Relaxed structures: PbCdSn2Se4

One point defect at a time was put into PbCdSn2Se4: Sn vacancy (site 1 of 2); Sn vacancy (site 2 of 2); Sn interstitial. The perfect cell has 32 atoms. Its lattice was held, and the atoms relaxed.

PbCdSn2Se4 (Pm), relaxed in r2SCAN+rVV10:
{"group": "Pm", "cell": {"a": 4.24, "b": 4.221, "c": 11.894, "beta": 90.17}, "sites": [["Cd", "1a", 0.9592, 0, 0.8749], ["Pb", "1a", 0.9995, 0, 0.3749], ["Se", "1a", 0.0212, 0, 0.6394], ["Se", "1a", 0.0254, 0, 0.1107], ["Se", "1b", 0.5034, 0.5, 0.3752], ["Se", "1b", 0.5085, 0.5, 0.8751], ["Sn", "1b", 0.4904, 0.5, 0.633], ["Sn", "1b", 0.4925, 0.5, 0.117]]}

A neutral Sn vacancy (site 1 of 2) in PbCdSn2Se4 (Pm), 32-atom cell, relaxed in r2SCAN+rVV10:
31
Lattice="8.4792 0 0.0027 4.2396 -8.4411 0.0013 -4.2013 0 -11.8949" pbc="T T T"
Se 2.191 -6.331 -10.55
Cd 8.746 -8.378 -10.371
Cd 0.266 -4.283 -10.374
Cd 4.33 -4.213 -10.398
Cd 0.09 -0.008 -10.399
Se 6.321 -6.331 -10.319
Se 2.087 -2.152 -10.341
Se -2.153 -2.068 -10.342
Se 4.402 -8.357 -7.592
Se 8.302 -8.334 -7.633
Sn 6.351 -6.331 -7.611
Se -0.178 -4.328 -7.636
Se 4.402 -4.305 -7.592
Sn 6.377 -2.296 -7.562
Sn 2.137 -1.925 -7.563
Se 6.362 -6.331 -4.855
Pb 4.224 -8.437 -4.523
Pb 8.526 -8.436 -4.516
Pb 4.224 -4.224 -4.523
Pb 8.526 -4.226 -4.516
Se 2.123 -2.083 -4.322
Se 6.363 -2.137 -4.321
Se 2.127 -6.331 -4.171
Sn 6.404 -6.331 -1.375
Sn 10.647 -6.331 -1.372
Sn 2.159 -2.109 -1.391
Sn 6.398 -2.111 -1.39
Se 4.144 -8.435 -1.26
Se 4.144 -4.227 -1.26
Se 8.392 -4.217 -1.302
Se 4.153 -0.004 -1.303

A neutral Sn vacancy (site 1 of 2) in PbCdSn2Se4 (Pm), 32-atom cell, relaxed in rVV10:
31
Lattice="8.6527 0 -0.0075 4.3264 -8.6149 -0.0038 -4.2729 0 -12.0945" pbc="T T T"
Se 2.294 -6.461 -10.698
Cd 4.512 -8.605 -10.58
Cd 4.512 -4.318 -10.58
Se 2.072 -2.192 -10.555
Se -2.254 -2.116 -10.551
Cd 8.993 -8.52 -10.538
Se 6.489 -6.461 -10.506
Cd 0.34 -4.402 -10.53
Se 8.489 -8.539 -7.754
Se 4.471 -8.571 -7.708
Sn 6.483 -6.461 -7.7
Se -0.163 -4.383 -7.747
Se 4.471 -4.351 -7.708
Sn 6.515 -2.29 -7.687
Sn 2.189 -2.017 -7.683
Se 6.485 -6.461 -4.808
Pb 4.303 -8.608 -4.609
Pb 8.695 -8.605 -4.61
Pb 4.303 -4.314 -4.609
Pb 8.695 -4.318 -4.61
Se 6.485 -2.174 -4.476
Se 2.158 -2.133 -4.473
Se 2.163 -6.461 -4.305
Sn 6.528 -6.461 -1.402
Sn 10.86 -6.461 -1.441
Se 8.556 -4.304 -1.35
Sn 2.197 -2.151 -1.428
Sn 6.523 -2.156 -1.431
Se 4.23 -8.605 -1.289
Se 4.23 -4.317 -1.289
Se 4.23 -0.003 -1.347

A neutral Sn vacancy (site 2 of 2) in PbCdSn2Se4 (Pm), 32-atom cell, relaxed in r2SCAN+rVV10:
31
Lattice="8.4792 0 0.0027 4.2396 -8.4411 0.0013 -4.2013 0 -11.8949" pbc="T T T"
Se 2.091 -6.331 -10.488
Se -2.147 -2.156 -10.47
Se 2.093 -2.065 -10.469
Cd 4.5 -8.376 -10.436
Cd 4.5 -4.285 -10.436
Cd 0.084 -4.211 -10.41
Cd 4.324 -0.009 -10.409
Se 6.431 -6.331 -10.26
Se 4.187 -8.436 -7.651
Se 4.187 -4.225 -7.651
Se -0.043 -4.219 -7.613
Se 4.196 -0.002 -7.611
Sn 2.192 -6.331 -7.541
Sn 6.429 -6.331 -7.541
Sn 2.183 -2.107 -7.526
Sn 6.423 -2.114 -7.525
Se 2.128 -6.331 -4.746
Se 2.126 -2.082 -4.592
Se 6.365 -2.139 -4.591
Pb 4.223 -8.437 -4.398
Pb 8.525 -8.437 -4.392
Pb 4.223 -4.225 -4.398
Pb 8.525 -4.225 -4.392
Se 6.358 -6.331 -4.058
Sn 6.342 -2.298 -1.352
Sn 2.102 -1.923 -1.353
Se 4.368 -8.356 -1.317
Se 8.265 -8.331 -1.283
Sn 6.315 -6.331 -1.3
Se 4.368 -4.305 -1.317
Se 8.265 -4.33 -1.283

A neutral Sn vacancy (site 2 of 2) in PbCdSn2Se4 (Pm), 32-atom cell, relaxed in rVV10:
31
Lattice="8.6527 0 -0.0075 4.3264 -8.6149 -0.0038 -4.2729 0 -12.0945" pbc="T T T"
Se 2.184 -6.461 -10.67
Cd 8.843 -8.607 -10.6
Cd 4.664 -8.517 -10.649
Cd 4.664 -4.406 -10.649
Cd 0.19 -4.316 -10.592
Se -2.256 -2.192 -10.609
Se 2.07 -2.116 -10.612
Se 6.62 -6.461 -10.477
Se 4.284 -8.609 -7.78
Se 4.284 -4.314 -7.78
Se 8.61 -8.613 -7.737
Sn 6.565 -6.461 -7.68
Se -0.043 -4.309 -7.729
Sn 6.56 -2.159 -7.652
Sn 2.246 -6.461 -7.642
Sn 2.233 -2.148 -7.648
Se 2.163 -6.461 -4.772
Se 6.484 -2.176 -4.599
Se 2.158 -2.132 -4.595
Pb 4.299 -8.608 -4.479
Pb 8.694 -8.606 -4.473
Pb 4.299 -4.314 -4.479
Pb 8.694 -4.316 -4.473
Se 6.479 -6.461 -4.275
Se 4.419 -8.573 -1.36
Sn 6.431 -6.461 -1.385
Se 4.419 -4.35 -1.36
Sn 6.47 -2.294 -1.398
Sn 2.144 -2.013 -1.395
Se 8.443 -8.535 -1.341
Se 8.443 -4.388 -1.341

A neutral Sn interstitial in PbCdSn2Se4 (Pm), 32-atom cell, relaxed in r2SCAN+rVV10:
33
Lattice="8.4792 0 0.0027 4.2396 -8.4411 0.0013 -4.2013 0 -11.8949" pbc="T T T"
Se -2.083 -1.043 -10.998
Se 2.16 -1.97 -10.796
Cd 4.475 -8.368 -10.397
Cd 8.322 -8.361 -10.392
Cd 0.467 -4.151 -10.365
Cd 3.847 -4.156 -10.357
Se 6.395 -6.58 -10.14
Se 2.153 -6.144 -9.958
Sn 6.397 -3.411 -9.829
Se 0.045 -0.311 -7.699
Se 4.253 -0.313 -7.695
Sn 2.149 -2.227 -7.54
Sn 6.39 -1.906 -7.435
Sn 6.385 -6.388 -7.28
Sn 2.148 -6.35 -7.214
Se 0.023 -4.559 -7.13
Se 4.27 -4.554 -7.131
Se 6.379 -1.974 -4.837
Se 2.139 -1.928 -4.814
Pb 4.25 -8.21 -4.539
Pb 8.504 -8.211 -4.537
Pb 4.241 -4.069 -4.272
Pb 8.515 -4.069 -4.271
Se 6.377 -6.179 -4.048
Se 2.137 -6.135 -4.028
Sn 2.125 -1.991 -1.672
Se -0.064 -0.208 -1.695
Se 4.314 -0.208 -1.692
Sn 6.369 -2.131 -1.616
Sn 6.369 -6.334 -1.272
Sn 10.607 -6.287 -1.245
Se 4.26 -4.457 -1.164
Se 8.468 -4.459 -1.161

A neutral Sn interstitial in PbCdSn2Se4 (Pm), 32-atom cell, relaxed in rVV10:
33
Lattice="8.6527 0 -0.0075 4.3264 -8.6149 -0.0038 -4.2729 0 -12.0945" pbc="T T T"
Se -2.107 -1.133 -10.947
Cd 0.532 -4.232 -10.671
Se 2.226 -2.009 -10.709
Cd 3.922 -4.239 -10.615
Cd 4.542 -8.498 -10.453
Cd 8.556 -8.488 -10.455
Se 6.544 -6.746 -10.542
Se 2.216 -6.329 -10.478
Sn 6.564 -3.654 -10.031
Se 0.04 -0.188 -7.636
Se 4.341 -0.193 -7.638
Sn 2.188 -6.448 -7.466
Se 0.066 -4.532 -7.455
Se 4.302 -4.527 -7.468
Sn 2.187 -2.207 -7.544
Sn 6.515 -1.976 -7.476
Sn 6.513 -6.435 -7.445
Se 2.183 -2.154 -4.658
Se 6.51 -2.183 -4.726
Pb 4.345 -8.572 -4.476
Pb 8.676 -8.573 -4.479
Se 6.51 -6.476 -4.461
Pb 4.322 -4.307 -4.485
Pb 8.699 -4.309 -4.479
Se 2.184 -6.482 -4.431
Sn 2.176 -1.995 -1.568
Sn 6.51 -2.04 -1.472
Se -0.031 -0.036 -1.503
Se 4.379 -0.041 -1.506
Sn 6.508 -6.374 -1.405
Sn 10.828 -6.379 -1.4
Se 4.344 -4.365 -1.382
Se 8.658 -4.358 -1.356
